Relaxed structures: Ni3Zn2Al

Films of Ni3Zn2Al with (101) faces were cut to different thicknesses. Each has the bulk's composition, and bare surfaces. Indices refer to the conventional cell of the ordered crystal (P4/mmm). On the cubic axes of the simpler crystal in which Al and Zn aren't told apart, (101) is of the type {310}. The in-plane lattice was held at the bulk's, and all atoms relaxed.

The (101) surface of Ni3Zn2Al (P4/mmm), 5.3 Å film, relaxed in PBE (Quantum ESPRESSO):
12
Lattice="9.8139 0 0 0 2.7749 0 0 0 17.482" pbc="T T F"
Ni 5.694 0 6.499
Zn 1.137 1.387 6.685
Al 3.951 1.387 7.32
Ni 9.247 0 7.679
Zn 7.179 1.387 7.875
Ni 2.251 0 8.432
Ni 5.195 0 9.05
Zn 0.266 1.387 9.607
Ni 8.012 0 9.803
Al 3.495 1.387 10.162
Zn 6.309 1.387 10.797
Ni 1.752 0 10.983

The (101) surface of Ni3Zn2Al (P4/mmm), 8.0 Å film, relaxed in PBE (Quantum ESPRESSO):
18
Lattice="9.8139 0 0 0 2.7749 0 0 0 20.1494" pbc="T T F"
Ni 5.891 0 6.625
Zn 1.021 1.387 6.618
Al 4.029 1.387 7.197
Ni 9.109 0 7.627
Zn 7.155 1.387 8.22
Ni 2.298 0 8.267
Ni 5.076 0 9.037
Zn 0.414 1.387 9.363
Ni 8.235 0 10.075
Al 3.328 1.387 10.075
Zn 6.242 1.387 10.786
Ni 1.58 0 11.113
Ni 4.358 0 11.882
Zn 9.315 1.387 11.929
Ni 7.361 0 12.523
Al 2.627 1.387 12.953
Ni 0.765 0 13.524
Zn 5.635 1.387 13.532

The (101) surface of Ni3Zn2Al (P4/mmm), 10.7 Å film, relaxed in PBE (Quantum ESPRESSO):
24
Lattice="9.8139 0 0 0 2.7749 0 0 0 22.8167" pbc="T T F"
Zn 0.964 1.387 6.548
Ni 5.974 0 6.679
Al 4.091 1.387 7.201
Ni 9.059 0 7.581
Ni 2.281 0 8.162
Zn 7.162 1.387 8.312
Ni 5.101 0 9.091
Zn 0.401 1.387 9.297
Al 3.273 1.387 9.983
Ni 8.271 0 10.133
Zn 6.294 1.387 10.884
Ni 1.54 0 11.077
Ni 4.326 0 11.739
Zn 9.387 1.387 11.933
Ni 7.409 0 12.684
Al 2.593 1.387 12.833
Zn 5.466 1.387 13.52
Ni 0.765 0 13.726
Zn 8.518 1.387 14.505
Ni 3.585 0 14.654
Ni 6.622 0 15.236
Al 1.776 1.387 15.615
Ni 9.707 0 16.137
Zn 4.902 1.387 16.269
